Monoclinic BaFe2GeO6 from first principles

The starting structure is that of CaAl2SiO6 (Cc), with Al replaced by Fe, Ca replaced by Ba, and Si replaced by Ge.

VASP relaxed the atoms and the lattice in PBE+U, with PBE PAW potentials (O, Fe_pv, Ge_d, Ba_sv_GW), a 520 eV cutoff, Gaussian smearing of 0.05 eV, U = 5.3 eV on Fe d and 3×3×4 k-points along the computed cell's own vectors. r2SCAN was run once at that geometry, with no U, from the same starting spins. The spins are collinear and spin–orbit coupling is left out, so no moment has an orbital part. An atom's moment is the part within a sphere round it, so the atoms' moments needn't add up to the cell's. In a test, such moments on V to Ni lay typically 0.2 to 0.4 μB from measured ordered moments. In a test, a search of spin orders like the one below ended with antiparallel spins for three in four known antiferromagnets, and with parallel ones for seven in eight ferromagnets.

Computing times, on virtual CPUs of a shared server
Method | k-points | Work | Runs | Total CPU time
PBE+U (VASP) | 3×3×4 | 1 cell of 20 atoms, relaxed | 7 | 2 h
r2SCAN (VASP) | 3×3×4 | 1 cell of 20 atoms, fixed geometry | 1 | 36 min
A total includes any relaxation, mostly from another method's geometry, and further runs for band edges, spin states, other properties or references, whose cells and meshes can differ.

The PBE+U formation energy is against the pure elements, each relaxed by the same method but with no U on Fe. It includes the fitted corrections of Wang et al. (2021) that the Materials Project uses: −0.687 eV for each O and −2.256 eV for each Fe. In a test on known compounds, such values lay typically 0.05 eV per atom from measured enthalpies, and over 0.18 in one case of ten. It doesn't show whether the crystal is stable against other compounds.

The crystal is monoclinic (Cc). Its 20-atom cell in fractional coordinates:
a, b, c = 7.214, 7.214, 5.56 Å; α, β, γ = 103.64°, 103.64°, 81.85°
O 0.1598 0.0261 0.1245
O 0.6318 0.0576 0.2093
O 0.355 0.3499 0.9239
O 0.9752 0.8205 0.3683
O 0.9064 0.3807 0.2807
O 0.6567 0.6635 0.5762
O 0.8205 0.9752 0.8683
O 0.3807 0.9064 0.7807
O 0.6635 0.6567 0.0762
O 0.0261 0.1598 0.6245
O 0.0576 0.6318 0.7093
O 0.3499 0.355 0.4239
Fe 0.37 0.1696 0.1241
Fe 0.1696 0.37 0.6241
Fe 0.9177 0.0841 0.253
Fe 0.0841 0.9177 0.753
Ge 0.8424 0.6324 0.3939
Ge 0.6324 0.8424 0.8939
Ba 0.3213 0.6793 0.2461
Ba 0.6793 0.3213 0.7461

Spin moments in μB, in the same order of atoms:
PBE+U: 0.08 0.04 0.00 0.01 −0.09 0.00 −0.01 0.09 0.00 −0.08 −0.04 0.00 4.17 −4.17 −4.26 4.26 −0.02 0.02 0.00 0.00
r2SCAN: 0.10 0.05 0.00 0.00 −0.12 0.00 0.00 0.12 0.00 −0.10 −0.05 0.00 3.91 −3.91 −4.06 4.06 −0.02 0.02 0.00 0.00

Property | Method and value
Net spin moment of the 20-atom cell | PBE+U gives 0.00 μB, r2SCAN gives 0.00 μB
Formation energy | PBE+U gives −2.171 eV/atom
Volume | PBE+U gives 13.61 Å³ per atom

In PBE+U the state given has antiparallel spins that cancel, and a gap at the computed k-points. Its spins started with sizes of 5 μB on Fe. The crystal was first relaxed from a start with parallel spins, and two other patterns of signs were then tried at that geometry. The lower lay 142 meV per atom of Fe below the first state, so it was relaxed in its turn and is the one given. The first had parallel spins, with a net moment of 20.00 μB for this cell. An order that wasn't tried may lie lower. The relaxation kept the symmetry of the atoms and their starting spins. Any distortions of under 0.02 Å were then averaged out.